Tetragonal Na2K2HCl3 from first principles

This crystal was built from LiAgCl2 (P4/mmm; itself made from AgCl by substitution) by replacing Ag by K, then replacing Li by Na, then replacing 25% of the Cl by H in an ordered pattern.

PBEsol: plane-wave DFT (GPAW), gave the structure
MACE-MPA-0: machine-learned potential, relaxed for itself
RPBE: plane-wave DFT (VASP), relaxed for itself

Computing times, on virtual CPUs of a shared server
Method | k-points | One run
PBEsol (GPAW) | 5×5×5 | 2.6 min on 2 CPUs
RPBE (VASP) | 5×5×5 | not given
MACE-MPA-0 | n/a | under 1 s on 1 CPU
One run is the wall time to compute the 8-atom cell from scratch, at fixed geometry with those k-points, plus any analysis of its bands, orbitals and charges, which differs between methods.

A machine-learned potential finds that this structure, once disturbed, distorts and gains at least 23 meV per atom. In PBEsol, the conduction edge lies off the points of symmetry and was only roughly located, which at times puts the electron mass 10% or more off.

The crystal is tetragonal (I4/mmm). Its primitive cell in POSCAR format:
Na2K2HCl3
1.0
-4.2078 4.2078 0
-4.2078 -4.2078 0
4.2078 0 5.6565
Na H Cl K
2 1 3 2
Direct
0.25 0.75 0.5
0.75 0.25 0.5
0.25 0.25 0.5
0.75 0.75 0.5
0 0.5 0
0.5 0 0
0.0189 0.0189 0.0378
0.4811 0.4811 0.9622

K has 5 Cl at 2.98 to 3.04 and 1 H at 2.61 Å; Na has 4 Cl at 2.83 to 2.98 Å.

Property | PBEsol | MACE-MPA-0 | RPBE
Band gap (eV) | 3.87 | n/a | 3.84
Formation energy (eV/atom) | −1.438 | −1.482 | −1.361
Volume per atom (Å³) | 25.04 | 26.29 | 28.95
Bulk modulus (GPa) | 21 | 17 | n/a
Harmonic-mean electron mass (m_e) | 1.385 | n/a | 1.253
Shear modulus (GPa) | 12 | 10 | n/a
Debye temperature from elasticity (K) | 282 | 264 | n/a

In PBEsol the gap is indirect; the valence edge is mainly H s; the conduction edge is mainly Na s and Cl s.

At 0 K, PBEsol finds it unstable, with imaginary vibration at the zone centre (down to 186i cm⁻¹).